Relaxed structures: Fe3Te4

In Fe3Te4, one Te atom in 16 (3-fold site) was replaced by P, S or Cl. All runs used one cell of 28 atoms, in which the atoms and the lattice relaxed.

Fe3Te4 (R-3), spin-polarized, relaxed in r2SCAN:
{"group": "R-3", "cell": {"a": 10.042, "c": 11.238}, "sites": [["Fe", "18f", 0.0079, 0.8616, 0.3954], ["Te", "6c", 0, 0, 0.2015], ["Te", "18f", 0.0159, 0.6467, 0.2497]]}

Fe3Te4 (R-3), spin-polarized, relaxed in PBEsol:
{"group": "R-3", "cell": {"a": 9.757, "c": 10.573}, "sites": [["Fe", "18f", 0.0075, 0.8557, 0.3999], ["Te", "6c", 0, 0, 0.2019], ["Te", "18f", 0.0146, 0.6411, 0.2574]]}

P substituting for Te (3-fold site) in Fe3Te4 (R-3), 1 in 16, spin-polarized, relaxed in r2SCAN:
{"group": "R3", "cell": {"a": 9.914, "c": 22.812}, "sites": [["Fe", "9b", 0.0083, 0.8623, 0.8018], ["Fe", "9b", 0.0126, 0.8621, 0.3025], ["Fe", "9b", 0.145, 0.0026, 0.1995], ["Fe", "9b", 0.15, 0.0095, 0.6985], ["P", "3a", 0, 0, 0.8787], ["Te", "3a", 0, 0, 0.1036], ["Te", "3a", 0, 0, 0.3984], ["Te", "3a", 0, 0, 0.6033], ["Te", "9b", 0.0111, 0.6444, 0.3765], ["Te", "9b", 0.0126, 0.6929, 0.2099], ["Te", "9b", 0.0324, 0.3423, 0.9579], ["Te", "9b", 0.0353, 0.348, 0.4587]]}

P substituting for Te (3-fold site) in Fe3Te4 (R-3), 1 in 16, spin-polarized, relaxed in PBEsol:
{"group": "R3", "cell": {"a": 9.66, "c": 21.377}, "sites": [["Fe", "9b", 0.0081, 0.8567, 0.8003], ["Fe", "9b", 0.0082, 0.8542, 0.3003], ["Fe", "9b", 0.1521, 0.0059, 0.2012], ["Fe", "9b", 0.1537, 0.0083, 0.7011], ["P", "3a", 0, 0, 0.8793], ["Te", "3a", 0, 0, 0.1029], ["Te", "3a", 0, 0, 0.3979], ["Te", "3a", 0, 0, 0.6032], ["Te", "9b", 0.0122, 0.6442, 0.8728], ["Te", "9b", 0.013, 0.641, 0.3725], ["Te", "9b", 0.0378, 0.3422, 0.9615], ["Te", "9b", 0.0391, 0.3462, 0.4626]]}

S substituting for Te (3-fold site) in Fe3Te4 (R-3), 1 in 16, spin-polarized, relaxed in r2SCAN:
{"group": "R3", "cell": {"a": 9.972, "c": 22.685}, "sites": [["Fe", "9b", 0.0082, 0.8603, 0.8025], ["Fe", "9b", 0.0122, 0.863, 0.3034], ["Fe", "9b", 0.1459, 0.0051, 0.1987], ["Fe", "9b", 0.1483, 0.0088, 0.698], ["S", "3a", 0, 0, 0.8786], ["Te", "3a", 0, 0, 0.1023], ["Te", "3a", 0, 0, 0.4], ["Te", "3a", 0, 0, 0.6024], ["Te", "9b", 0.0143, 0.6453, 0.3771], ["Te", "9b", 0.0159, 0.6491, 0.8766], ["Te", "9b", 0.0332, 0.3458, 0.4576], ["Te", "9b", 0.0361, 0.3459, 0.9583]]}

S substituting for Te (3-fold site) in Fe3Te4 (R-3), 1 in 16, spin-polarized, relaxed in PBEsol:
{"group": "R3", "cell": {"a": 9.691, "c": 21.337}, "sites": [["Fe", "9b", 0.0065, 0.8548, 0.8007], ["Fe", "9b", 0.0094, 0.8554, 0.3008], ["Fe", "9b", 0.1523, 0.007, 0.2011], ["Fe", "9b", 0.1528, 0.0083, 0.7011], ["S", "3a", 0, 0, 0.8766], ["Te", "3a", 0, 0, 0.1029], ["Te", "3a", 0, 0, 0.3986], ["Te", "3a", 0, 0, 0.6026], ["Te", "9b", 0.0116, 0.6396, 0.3726], ["Te", "9b", 0.0127, 0.6416, 0.8728], ["Te", "9b", 0.0372, 0.3445, 0.4621], ["Te", "9b", 0.0392, 0.3443, 0.9618]]}

Cl substituting for Te (3-fold site) in Fe3Te4 (R-3), 1 in 16, spin-polarized, relaxed in r2SCAN:
{"group": "R3", "cell": {"a": 10.061, "c": 22.421}, "sites": [["Cl", "3a", 0, 0, 0.8871], ["Fe", "9b", 0.0094, 0.8615, 0.802], ["Fe", "9b", 0.0109, 0.8637, 0.3034], ["Fe", "9b", 0.1459, 0.0072, 0.1979], ["Fe", "9b", 0.146, 0.0091, 0.698], ["Te", "3a", 0, 0, 0.1004], ["Te", "3a", 0, 0, 0.4006], ["Te", "3a", 0, 0, 0.6008], ["Te", "9b", 0.0148, 0.645, 0.3751], ["Te", "9b", 0.0173, 0.6453, 0.8752], ["Te", "9b", 0.036, 0.3473, 0.4589], ["Te", "9b", 0.039, 0.3502, 0.9599]]}

Cl substituting for Te (3-fold site) in Fe3Te4 (R-3), 1 in 16, spin-polarized, relaxed in PBEsol:
{"group": "R3", "cell": {"a": 9.739, "c": 21.277}, "sites": [["Cl", "3a", 0, 0, 0.8863], ["Fe", "9b", 0.0078, 0.8566, 0.7998], ["Fe", "9b", 0.0107, 0.8573, 0.3007], ["Fe", "9b", 0.1526, 0.0081, 0.7005], ["Fe", "9b", 0.1527, 0.0082, 0.2006], ["Te", "3a", 0, 0, 0.1027], ["Te", "3a", 0, 0, 0.3988], ["Te", "3a", 0, 0, 0.6021], ["Te", "9b", 0.0143, 0.6408, 0.3722], ["Te", "9b", 0.0147, 0.6396, 0.8722], ["Te", "9b", 0.0374, 0.3432, 0.4617], ["Te", "9b", 0.0416, 0.3476, 0.9625]]}
